Relaxed structures: ScTiSnN

In ScTiSnN, every Ti atom was replaced by Zr, Mo or Hf. Each began in the structure of ScTiSnN, and the atoms and the lattice relaxed within its symmetry.

ScTiSnN (P-6m2), relaxed in BEEF-vdW (VASP):
{"group": "P-6m2", "cell": {"a": 3.223, "c": 14.079}, "sites": [["N", "2i", "2/3", "1/3", 0.2399], ["Sc", "2g", 0, 0, 0.3245], ["Sn", "1a", 0, 0, 0], ["Sn", "1d", "1/3", "2/3", 0.5], ["Ti", "2h", "1/3", "2/3", 0.1623]]}

ScTiSnN (P-6m2), relaxed in rSCAN (VASP):
{"group": "P-6m2", "cell": {"a": 3.206, "c": 13.971}, "sites": [["N", "2i", "2/3", "1/3", 0.2393], ["Sc", "2g", 0, 0, 0.3243], ["Sn", "1a", 0, 0, 0], ["Sn", "1d", "1/3", "2/3", 0.5], ["Ti", "2h", "1/3", "2/3", 0.1612]]}

ScZrSnN (P-6m2), relaxed in BEEF-vdW (VASP):
{"group": "P-6m2", "cell": {"a": 3.301, "c": 14.678}, "sites": [["N", "2i", "2/3", "1/3", 0.2558], ["Sc", "2g", 0, 0, 0.3331], ["Sn", "1a", 0, 0, 0], ["Sn", "1d", "1/3", "2/3", 0.5], ["Zr", "2h", "1/3", "2/3", 0.165]]}

ScZrSnN (P-6m2), relaxed in rSCAN (VASP):
{"group": "P-6m2", "cell": {"a": 3.288, "c": 14.562}, "sites": [["N", "2i", "2/3", "1/3", 0.2555], ["Sc", "2g", 0, 0, 0.3334], ["Sn", "1a", 0, 0, 0], ["Sn", "1d", "1/3", "2/3", 0.5], ["Zr", "2h", "1/3", "2/3", 0.1648]]}

ScMoSnN (P-6m2), relaxed in PBEsol (our DFT code):
{"group": "P-6m2", "cell": {"a": 3.19, "c": 13.747}, "sites": [["Mo", "2h", "1/3", "2/3", 0.161], ["N", "2i", "2/3", "1/3", 0.2401], ["Sc", "2g", 0, 0, 0.3213], ["Sn", "1a", 0, 0, 0], ["Sn", "1d", "1/3", "2/3", 0.5]]}

ScMoSnN (P-6m2), relaxed in BEEF-vdW (VASP):
{"group": "P-6m2", "cell": {"a": 3.239, "c": 13.934}, "sites": [["Mo", "2h", "1/3", "2/3", 0.1613], ["N", "2i", "2/3", "1/3", 0.2414], ["Sc", "2g", 0, 0, 0.3212], ["Sn", "1a", 0, 0, 0], ["Sn", "1d", "1/3", "2/3", 0.5]]}

ScMoSnN (P-6m2), relaxed in rSCAN (VASP):
{"group": "P-6m2", "cell": {"a": 3.223, "c": 13.802}, "sites": [["Mo", "2h", "1/3", "2/3", 0.16], ["N", "2i", "2/3", "1/3", 0.2402], ["Sc", "2g", 0, 0, 0.3202], ["Sn", "1a", 0, 0, 0], ["Sn", "1d", "1/3", "2/3", 0.5]]}

ScHfSnN (P-6m2), relaxed in PBEsol (our DFT code):
{"group": "P-6m2", "cell": {"a": 3.239, "c": 14.378}, "sites": [["Hf", "2h", "1/3", "2/3", 0.1638], ["N", "2i", "2/3", "1/3", 0.2511], ["Sc", "2g", 0, 0, 0.3322], ["Sn", "1a", 0, 0, 0], ["Sn", "1d", "1/3", "2/3", 0.5]]}

ScHfSnN (P-6m2), relaxed in BEEF-vdW (VASP):
{"group": "P-6m2", "cell": {"a": 3.279, "c": 14.563}, "sites": [["Hf", "2h", "1/3", "2/3", 0.1639], ["N", "2i", "2/3", "1/3", 0.251], ["Sc", "2g", 0, 0, 0.3321], ["Sn", "1a", 0, 0, 0], ["Sn", "1d", "1/3", "2/3", 0.5]]}

ScHfSnN (P-6m2), relaxed in rSCAN (VASP):
{"group": "P-6m2", "cell": {"a": 3.263, "c": 14.431}, "sites": [["Hf", "2h", "1/3", "2/3", 0.1635], ["N", "2i", "2/3", "1/3", 0.2501], ["Sc", "2g", 0, 0, 0.3321], ["Sn", "1a", 0, 0, 0], ["Sn", "1d", "1/3", "2/3", 0.5]]}

ScZrSnN (P-6m2), held on the lattice of ScTiSnN, relaxed in BEEF-vdW (VASP):
{"group": "P-6m2", "cell": {"a": 3.223, "c": 14.078}, "sites": [["N", "2i", "2/3", "1/3", 0.2572], ["Sc", "2g", 0, 0, 0.3368], ["Sn", "1a", 0, 0, 0], ["Sn", "1d", "1/3", "2/3", 0.5], ["Zr", "2h", "1/3", "2/3", 0.1646]]}

ScZrSnN (P-6m2), held on the lattice of ScTiSnN, relaxed in rSCAN (VASP):
{"group": "P-6m2", "cell": {"a": 3.206, "c": 13.971}, "sites": [["N", "2i", "2/3", "1/3", 0.2569], ["Sc", "2g", 0, 0, 0.3368], ["Sn", "1a", 0, 0, 0], ["Sn", "1d", "1/3", "2/3", 0.5], ["Zr", "2h", "1/3", "2/3", 0.1642]]}
